Computed properties of Zr8Al2C3N3 (P-3m1)

Zr8Al2C3N3 was derived from Hf8Al2C3N3 (P-3m1; itself made from Ti4AlN3 by substitution) by replacing Hf by Zr.

How was it computed?
PBE: plane-wave DFT (GPAW), gave the structure
MACE-MPA-0: machine-learned potential, relaxed for itself

Computing times, on virtual CPUs of a shared server
Method | k-points | One run
PBE (GPAW) | 12×12×2 | 6.9 min on 8 CPUs
MACE-MPA-0 | n/a | under 1 s on 1 CPU
One run is the wall time to compute the 16-atom cell from scratch, at fixed geometry with those k-points, plus any analysis of its bands, orbitals and charges, which differs between methods.

The density of states is a broadened average over interpolated bands, and can be 20% or more from the value at the Fermi level itself. The formation energy's elemental references include diamond-cubic C.

Where are the atoms?
{"space_group": "P-3m1 (No. 164)", "abc_angstrom": [3.286, 3.286, 25.138], "angles": [90, 90, 120], "sites": [["C", "2d", 0.6667, 0.3333, 0.1077], ["C", "1b", 0, 0, 0.5], ["N", "2d", 0.6667, 0.3333, 0.3929], ["N", "1a", 0, 0, 0], ["Al", "2d", 0.3333, 0.6667, 0.2514], ["Zr", "2d", 0.3333, 0.6667, 0.4466], ["Zr", "2c", 0, 0, 0.3433], ["Zr", "2c", 0, 0, 0.1573], ["Zr", "2d", 0.3333, 0.6667, 0.0537]]}

What is known of its stability?
At 0 K, MACE-MPA-0 finds no imaginary vibration in a supercell of 64 atoms.

What does the calculation predict?
Property | PBE | MACE-MPA-0
Formation energy (eV/atom) | −1.158 | −1.114
Volume per atom (Å³) | 14.69 | 14.77
Bulk modulus (GPa) | n/a | 170
Density of states within 0.4 eV of E_F (states/eV per atom) | 0.38 | n/a

It has no band gap in PBE, and the states at the Fermi level are mainly Zr d.